Relaxed structures: NbGe2

Films of NbGe2 with (001) faces were cut to different thicknesses. Each has the bulk's composition, and bare surfaces. The in-plane lattice was held at the bulk's, and all atoms relaxed.

NbGe2 (I4/mmm), relaxed in PBEsol (GPAW):
{"group": "I4/mmm", "cell": {"a": 3.357, "c": 8.484}, "sites": [["Ge", "4e", 0, 0, 0.3362], ["Nb", "2a", 0, 0, 0]]}

NbGe2 (I4/mmm), relaxed in PBE (CP2K):
{"group": "I4/mmm", "cell": {"a": 3.42, "c": 8.628}, "sites": [["Ge", "4e", 0, 0, 0.3379], ["Nb", "2a", 0, 0, 0]]}

The (001) surface of NbGe2 (I4/mmm), 4.2 Å film, relaxed in PBEsol (GPAW):
3
Lattice="3.357 0 0 0 3.357 0 0 0 15.7801" pbc="T T F"
Ge 0 0 6.605
Nb 1.678 1.678 7.89
Ge 0 0 9.175

The (001) surface of NbGe2 (I4/mmm), 4.2 Å film, relaxed in PBE (CP2K):
3
Lattice="3.4197 0 0 0 3.4197 0 0 0 15.7801" pbc="T T F"
Ge 0 0 6.592
Nb 1.71 1.71 7.89
Ge 0 0 9.188

The (001) surface of NbGe2 (I4/mmm), 8.5 Å film, relaxed in PBEsol (GPAW):
6
Lattice="3.357 0 0 0 3.357 0 0 0 20.0227" pbc="T T F"
Ge 0 0 6.694
Nb 1.678 1.678 7.894
Ge 0 0 9.315
Ge 1.678 1.678 10.708
Nb 0 0 12.128
Ge 1.678 1.678 13.329

The (001) surface of NbGe2 (I4/mmm), 8.5 Å film, relaxed in PBE (CP2K):
6
Lattice="3.4197 0 0 0 3.4197 0 0 0 20.0227" pbc="T T F"
Ge 0 0 6.647
Nb 1.71 1.71 7.865
Ge 0 0 9.292
Ge 1.71 1.71 10.731
Nb 0 0 12.158
Ge 1.71 1.71 13.376

The (001) surface of NbGe2 (I4/mmm), 12.7 Å film, relaxed in PBEsol (GPAW):
9
Lattice="3.357 0 0 0 3.357 0 0 0 24.2653" pbc="T T F"
Ge 0 0 6.712
Nb 1.678 1.678 7.9
Ge 0 0 9.329
Ge 1.678 1.678 10.751
Nb 0 0 12.133
Ge 1.678 1.678 13.514
Ge 0 0 14.937
Nb 1.678 1.678 16.365
Ge 0 0 17.553

The (001) surface of NbGe2 (I4/mmm), 12.7 Å film, relaxed in PBE (CP2K):
9
Lattice="3.4197 0 0 0 3.4197 0 0 0 24.2653" pbc="T T F"
Ge 0 0 6.637
Nb 1.71 1.71 7.838
Ge 0 0 9.276
Ge 1.71 1.71 10.742
Nb 0 0 12.133
Ge 1.71 1.71 13.524
Ge 0 0 14.989
Nb 1.71 1.71 16.427
Ge 0 0 17.628

The (001) surface of NbGe2 (I4/mmm), 17.0 Å film, relaxed in PBEsol (GPAW):
12
Lattice="3.357 0 0 0 3.357 0 0 0 28.508" pbc="T T F"
Ge 0 0 6.719
Nb 1.678 1.678 7.902
Ge 0 0 9.335
Ge 1.678 1.678 10.76
Nb 0 0 12.135
Ge 1.678 1.678 13.529
Ge 0 0 14.979
Nb 1.678 1.678 16.373
Ge 0 0 17.748
Ge 1.678 1.678 19.173
Nb 0 0 20.605
Ge 1.678 1.678 21.789

The (001) surface of NbGe2 (I4/mmm), 17.0 Å film, relaxed in PBE (CP2K):
12
Lattice="3.4197 0 0 0 3.4197 0 0 0 28.508" pbc="T T F"
Ge 0 0 6.611
Nb 1.71 1.71 7.807
Ge 0 0 9.249
Ge 1.71 1.71 10.718
Nb 0 0 12.102
Ge 1.71 1.71 13.505
Ge 0 0 15.003
Nb 1.71 1.71 16.406
Ge 0 0 17.79
Ge 1.71 1.71 19.259
Nb 0 0 20.701
Ge 1.71 1.71 21.897
